AgYTe2 (R3m)

AgYTe2 was built from AgInTe2 (R3m) by replacing In by Y.

The geometry is from r2SCAN (our DFT code, 500 eV cutoff) under symmetry constraints. Values from the hybrid HSE06 (our DFT code), PBEsol (our DFT code) and r2SCAN+SOC (our DFT code) follow a separate relaxation.

Computing times, on virtual CPUs of a shared AMD EPYC server
Method | k-points | One run
r2SCAN (our DFT code) | 9×9×9 | 85 s on 1 CPU
r2SCAN (VASP) | 9×9×9 | not given
PBEsol (our DFT code) | 9×9×9 | 52 s on 1 CPU
r2SCAN+SOC (our DFT code) | 9×9×9 | 2.2 min on 2 CPUs
MS0 (VASP) | 9×9×9 | not given
HSE03 (our DFT code) | 9×9×9 | 55 s on 12 CPUs
HSE06 (our DFT code) | 9×9×9 | 62 s on 12 CPUs
One run is the wall time to compute the 4-atom cell from scratch, at fixed geometry with those k-points, plus any analysis of its bands, orbitals and charges, which differs between methods.

The crystal is trigonal (R3m). Its primitive cell in POSCAR format:
AgYTe2
1.0
2.3801 4.1224 0
-2.3801 4.1224 0
0 -2.7483 7.4823
Ag Y Te
1 1 2
Direct
0.9748 0.9748 0.9244
0.5247 0.5247 0.5742
0.6527 0.6527 0.9581
0.1384 0.1384 0.4151

Y has 4 Te at 2.87 to 2.99 Å; Ag has 3 Te at 2.76 Å.

Property | Method and value
Band gap (eV) | r2SCAN gives 0.85, HSE06 gives 1.32, PBEsol gives 0.46, r2SCAN+SOC gives 0.68
Formation energy (eV/atom) | r2SCAN gives −0.867, HSE06 gives −0.906, PBEsol gives −0.645, r2SCAN+SOC gives −0.859
Volume per atom (Å³) | r2SCAN gives 36.71, HSE06 gives 37.52, PBEsol gives 33.89, r2SCAN+SOC gives 36.69
Harmonic-mean electron mass (m_e) | r2SCAN gives 2.135, HSE06 gives 2.041, r2SCAN+SOC gives 2.183
Harmonic-mean hole mass (m_e) | r2SCAN gives 0.38, HSE06 gives 0.38, PBEsol gives 0.36, r2SCAN+SOC gives 0.35
Highest TO phonon at Γ (cm⁻¹) | r2SCAN gives 212, HSE06 gives 213, PBEsol gives 215

In r2SCAN the gap is indirect; the valence edge is mainly Te p and Ag d; the conduction edge is mainly Y d.

A sample of this composition has been made, with a cell that fits P-421m (Pöhls et al., 2018).

At 0 K, r2SCAN finds no imaginary vibration at the zone centre, though PBEsol finds almost no stiffness against one strain.